Relaxed structures: Ge4S2SeTe

In Ge4S2SeTe, every Ge atom was replaced by Mg or Zn. Each began in the structure of Ge4S2SeTe, and the atoms and the lattice relaxed within its symmetry.

Ge4S2SeTe (P4/mmm), unstable to distortion according to a learned potential, relaxed in r2SCAN (VASP):
{"group": "P4/mmm", "cell": {"a": 3.978, "c": 11.218}, "sites": [["Ge", "1a", 0, 0, 0], ["Ge", "1b", 0, 0, 0.5], ["Ge", "2h", 0.5, 0.5, 0.2423], ["S", "2g", 0, 0, 0.2466], ["Se", "1c", 0.5, 0.5, 0], ["Te", "1d", 0.5, 0.5, 0.5]]}

Ge4S2SeTe (P4/mmm), unstable to distortion according to a learned potential, relaxed in PBEsol (VASP):
{"group": "P4/mmm", "cell": {"a": 3.938, "c": 11.107}, "sites": [["Ge", "1a", 0, 0, 0], ["Ge", "1b", 0, 0, 0.5], ["Ge", "2h", 0.5, 0.5, 0.2424], ["S", "2g", 0, 0, 0.2473], ["Se", "1c", 0.5, 0.5, 0], ["Te", "1d", 0.5, 0.5, 0.5]]}

Mg4S2SeTe (P4/mmm), unstable to distortion according to a learned potential, relaxed in PBEsol (VASP):
{"group": "P4/mmm", "cell": {"a": 3.874, "c": 10.854}, "sites": [["Mg", "1a", 0, 0, 0], ["Mg", "1b", 0, 0, 0.5], ["Mg", "2h", 0.5, 0.5, 0.2389], ["S", "2g", 0, 0, 0.2435], ["Se", "1c", 0.5, 0.5, 0], ["Te", "1d", 0.5, 0.5, 0.5]]}

Zn4S2SeTe (P4/mmm), unstable to distortion according to a learned potential, relaxed in PBEsol (VASP):
{"group": "P4/mmm", "cell": {"a": 3.739, "c": 10.509}, "sites": [["S", "2g", 0, 0, 0.2413], ["Se", "1c", 0.5, 0.5, 0], ["Te", "1d", 0.5, 0.5, 0.5], ["Zn", "1a", 0, 0, 0], ["Zn", "1b", 0, 0, 0.5], ["Zn", "2h", 0.5, 0.5, 0.2384]]}
